Ti2Ag3AuGa2 (P4mm)

Ti2Ag3AuGa2 was modelled from TiAu2Al (P4/mmm) by replacing Al by Ga, then replacing 75% of the Au by Ag in an ordered pattern.

Our DFT code relaxed the cell in r2SCAN, with our DFT code's soft PAW datasets, plane waves to 500 eV, Gaussian smearing of 0.1 eV. A copy was also relaxed with the hybrid HSE06 (our DFT code) and PBEsol (our DFT code).

Computing times, on virtual CPUs of a shared AMD EPYC server
Method | k-points | One run
r2SCAN (our DFT code) | 9×9×6 | 3.9 min on 1 CPU
r2SCAN (VASP) | 9×9×6 | not given
PBEsol (our DFT code) | 9×9×6 | 2.3 min on 1 CPU
TM (VASP) | 9×9×6 | not given
HSE06 (our DFT code) | 7×7×5 | 92 s on 12 CPUs
PBEsol+DMFT (w2dynamics) | 8×8×4 | not given
One run is the wall time to compute the 8-atom cell from scratch, at fixed geometry with those k-points, plus any analysis of its bands, orbitals and charges, which differs between methods. DMFT's k-points and times are for primitive cells, which can have fewer atoms, and one run covers its bands and all the iterations of its loop.

r2SCAN tends to overstate a metal's moments. HSE06 tends to make a metal's bands too wide and its moments too large, so a GGA is often nearer to measurement. The density of states is a broadened average over interpolated bands, and can be 20% or more from the value at the Fermi level itself. Bulk Ti2Ag3AuGa2 was computed with parallel spins. At its relaxed geometry under PBEsol, one antiparallel start ends within 15 meV per magnetic atom, so the true order is left open. That test may not hold for r2SCAN, which finds much larger moments.

data_Ti2Ag3AuGa2
_symmetry_space_group_name_H-M 'P4mm'
_symmetry_Int_Tables_number 99
_cell_length_a 4.211
_cell_length_b 4.211
_cell_length_c 7.633
_cell_angle_alpha 90
_cell_angle_beta 90
_cell_angle_gamma 90
loop_
_atom_site_label
_atom_site_fract_x
_atom_site_fract_y
_atom_site_fract_z
Ga1 0 0.5 0.0013
Ti1 0 0.5 0.4965
Ag1 0 0 0.7569
Ag2 0.5 0.5 0.7574
Au1 0 0 0.2514
Ag3 0.5 0.5 0.2387

Property | r2SCAN | HSE06 | PBEsol
Formation energy (eV/atom) | −0.059 | −0.077 | −0.090
Spin moment per atom (μB) | 0.30 | 0.32 | 0.21
Volume per atom (Å³) | 16.92 | 17.12 | 16.45
Density of states within 0.4 eV of E_F (states/eV per atom) | 0.51 | 0.41 | 0.68

It has no band gap in r2SCAN. It has none in HSE06 either. Dynamical mean-field theory (PBEsol+DMFT in w2dynamics; U = 3.7 eV and J = 0.57 eV on Ti d) describes the paramagnet at 600 K. Such results depend on U and J. The paramagnet is a metal whose quasiparticles are damped, so its mass enhancement is rough. It has a mass enhancement of 1.5 and no large unscreened d moment.

At 0 K, the machine-learned potential MACE-MPA-0 finds no imaginary vibration in a supercell of 32 atoms. Its r2SCAN energy of mixing from TiAu2Ga and TiAg2Ga in the P4/mmm structure is −9 meV/atom.